Relaxed structures: TaRuCu2

Films of TaRuCu2 with (100) faces were cut to different thicknesses. Each has the bulk's composition, and bare surfaces. Indices refer to the conventional cell of the ordered crystal (I4/mmm). On the tetragonal axes of the simpler crystal in which Ru and Ta aren't told apart, (100) is of the type {110}. The in-plane lattice was held at the bulk's, and all atoms relaxed.

TaRuCu2 (I4/mmm), relaxed in PBEsol:
{"group": "I4/mmm", "cell": {"a": 3.63, "c": 8.108}, "sites": [["Cu", "4d", 0, 0.5, 0.25], ["Ru", "2b", 0, 0, 0.5], ["Ta", "2a", 0, 0, 0]]}

TaRuCu2 (I4/mmm), relaxed in r2SCAN+SOC:
{"group": "I4/mmm", "cell": {"a": 3.638, "c": 8.17}, "sites": [["Cu", "4d", 0, 0.5, 0.25], ["Ru", "2b", 0, 0, 0.5], ["Ta", "2a", 0, 0, 0]]}

The (100) surface of TaRuCu2 (I4/mmm), 3.6 Å film, relaxed in r2SCAN:
8
Lattice="8.1839 0 0 0 3.6359 0 0 0 14.8149" pbc="T T F"
Cu 2.024 0 6.56
Cu 6.16 0 6.56
Ru 0 1.818 6.62
Ta 4.092 1.818 6.629
Ta 0 0 8.186
Ru 4.092 0 8.195
Cu 2.068 1.818 8.255
Cu 6.115 1.818 8.255

The (100) surface of TaRuCu2 (I4/mmm), 3.6 Å film, relaxed in PBEsol:
8
Lattice="8.1076 0 0 0 3.6297 0 0 0 14.8149" pbc="T T F"
Cu 2 0 6.559
Cu 6.108 0 6.559
Ru 0 1.815 6.626
Ta 4.054 1.815 6.618
Ta 0 0 8.197
Ru 4.054 0 8.189
Cu 2.054 1.815 8.256
Cu 6.053 1.815 8.256

The (100) surface of TaRuCu2 (I4/mmm), 3.6 Å film, relaxed in r2SCAN+SOC:
8
Lattice="8.1699 0 0 0 3.6382 0 0 0 14.8149" pbc="T T F"
Cu 2.024 0 6.559
Cu 6.146 0 6.559
Ru 0 1.819 6.614
Ta 4.085 1.819 6.632
Ta 0 0 8.183
Ru 4.085 0 8.201
Cu 2.061 1.819 8.256
Cu 6.109 1.819 8.256

The (100) surface of TaRuCu2 (I4/mmm), 5.4 Å film, relaxed in r2SCAN:
12
Lattice="8.1839 0 0 0 3.6359 0 0 0 16.6298" pbc="T T F"
Ru 0 1.818 6.495
Cu 2.052 0 6.571
Cu 6.132 0 6.571
Ta 4.092 1.818 6.607
Ta 0 0 8.315
Ru 4.092 0 8.315
Cu 2.027 1.818 8.315
Cu 6.156 1.818 8.315
Ta 4.092 1.818 10.022
Cu 2.052 0 10.058
Cu 6.132 0 10.058
Ru 0 1.818 10.134

The (100) surface of TaRuCu2 (I4/mmm), 5.4 Å film, relaxed in PBEsol:
12
Lattice="8.1076 0 0 0 3.6297 0 0 0 16.6298" pbc="T T F"
Ru 0 1.815 6.514
Cu 2.031 0 6.571
Cu 6.077 0 6.571
Ta 4.054 1.815 6.605
Ta 0 0 8.315
Ru 4.054 0 8.315
Cu 2.015 1.815 8.315
Cu 6.093 1.815 8.315
Ta 4.054 1.815 10.025
Cu 2.031 0 10.059
Cu 6.077 0 10.059
Ru 0 1.815 10.116

The (100) surface of TaRuCu2 (I4/mmm), 5.4 Å film, relaxed in r2SCAN+SOC:
12
Lattice="8.1699 0 0 0 3.6382 0 0 0 16.6298" pbc="T T F"
Ru 0 1.819 6.497
Cu 2.049 0 6.57
Cu 6.121 0 6.57
Ta 4.085 1.819 6.604
Ta 0 0 8.315
Ru 4.085 0 8.315
Cu 2.025 1.819 8.315
Cu 6.145 1.819 8.315
Ta 4.085 1.819 10.025
Cu 2.049 0 10.06
Cu 6.121 0 10.06
Ru 0 1.819 10.133

The (100) surface of TaRuCu2 (I4/mmm), 7.3 Å film, relaxed in r2SCAN:
16
Lattice="8.1839 0 0 0 3.6359 0 0 0 18.4447" pbc="T T F"
Cu 2.051 0 6.544
Cu 6.133 0 6.544
Ru 0 1.818 6.537
Ta 4.092 1.818 6.606
Ta 0 0 8.186
Ru 4.092 0 8.222
Cu 2.051 1.818 8.354
Cu 6.133 1.818 8.354
Cu 2.041 0 10.091
Cu 6.143 0 10.091
Ru 0 1.818 10.223
Ta 4.092 1.818 10.258
Ta 0 0 11.839
Ru 4.092 0 11.908
Cu 2.041 1.818 11.901
Cu 6.143 1.818 11.901

The (100) surface of TaRuCu2 (I4/mmm), 7.3 Å film, relaxed in PBEsol:
16
Lattice="8.1076 0 0 0 3.6297 0 0 0 18.4447" pbc="T T F"
Cu 2.028 0 6.55
Cu 6.079 0 6.55
Ru 0 1.815 6.544
Ta 4.054 1.815 6.606
Ta 0 0 8.197
Ru 4.054 0 8.226
Cu 2.032 1.815 8.354
Cu 6.075 1.815 8.354
Cu 2.021 0 10.09
Cu 6.086 0 10.09
Ru 0 1.815 10.218
Ta 4.054 1.815 10.247
Ta 0 0 11.839
Ru 4.054 0 11.901
Cu 2.026 1.815 11.895
Cu 6.082 1.815 11.895

The (100) surface of TaRuCu2 (I4/mmm), 7.3 Å film, relaxed in r2SCAN+SOC:
16
Lattice="8.1699 0 0 0 3.6382 0 0 0 18.4447" pbc="T T F"
Cu 2.049 0 6.543
Cu 6.121 0 6.543
Ru 0 1.819 6.536
Ta 4.085 1.819 6.604
Ta 0 0 8.188
Ru 4.085 0 8.224
Cu 2.047 1.819 8.354
Cu 6.123 1.819 8.354
Cu 2.038 0 10.091
Cu 6.132 0 10.091
Ru 0 1.819 10.22
Ta 4.085 1.819 10.257
Ta 0 0 11.84
Ru 4.085 0 11.909
Cu 2.036 1.819 11.902
Cu 6.134 1.819 11.902

The (100) surface of TaRuCu2 (I4/mmm), 9.1 Å film, relaxed in r2SCAN:
20
Lattice="8.1839 0 0 0 3.6359 0 0 0 20.2596" pbc="T T F"
Ru 0 1.818 6.526
Cu 2.061 0 6.556
Cu 6.123 0 6.556
Ta 4.092 1.818 6.593
Ta 0 0 8.236
Ru 4.092 0 8.254
Cu 2.053 1.818 8.337
Cu 6.131 1.818 8.337
Cu 2.057 0 10.13
Cu 6.126 0 10.13
Ru 0 1.818 10.13
Ta 4.092 1.818 10.13
Cu 2.053 1.818 11.922
Cu 6.131 1.818 11.922
Ta 0 0 12.024
Ru 4.092 0 12.005
Cu 2.061 0 13.704
Cu 6.123 0 13.704
Ru 0 1.818 13.733
Ta 4.092 1.818 13.667

The (100) surface of TaRuCu2 (I4/mmm), 9.1 Å film, relaxed in PBEsol:
20
Lattice="8.1076 0 0 0 3.6297 0 0 0 20.2596" pbc="T T F"
Ru 0 1.815 6.534
Cu 2.036 0 6.563
Cu 6.071 0 6.563
Ta 4.054 1.815 6.595
Ta 0 0 8.245
Ru 4.054 0 8.259
Cu 2.034 1.815 8.341
Cu 6.074 1.815 8.341
Cu 2.038 0 10.13
Cu 6.07 0 10.13
Ru 0 1.815 10.13
Ta 4.054 1.815 10.13
Cu 2.034 1.815 11.918
Cu 6.074 1.815 11.918
Ta 0 0 12.015
Ru 4.054 0 12
Cu 2.036 0 13.697
Cu 6.071 0 13.697
Ru 0 1.815 13.726
Ta 4.054 1.815 13.665

The (100) surface of TaRuCu2 (I4/mmm), 9.1 Å film, relaxed in r2SCAN+SOC:
20
Lattice="8.1699 0 0 0 3.6382 0 0 0 20.2596" pbc="T T F"
Ru 0 1.819 6.526
Cu 2.058 0 6.554
Cu 6.112 0 6.554
Ta 4.085 1.819 6.591
Ta 0 0 8.237
Ru 4.085 0 8.255
Cu 2.049 1.819 8.336
Cu 6.121 1.819 8.336
Cu 2.054 0 10.13
Cu 6.116 0 10.13
Ru 0 1.819 10.13
Ta 4.085 1.819 10.13
Cu 2.049 1.819 11.923
Cu 6.121 1.819 11.923
Ta 0 0 12.023
Ru 4.085 0 12.005
Cu 2.058 0 13.706
Cu 6.112 0 13.706
Ru 0 1.819 13.734
Ta 4.085 1.819 13.669
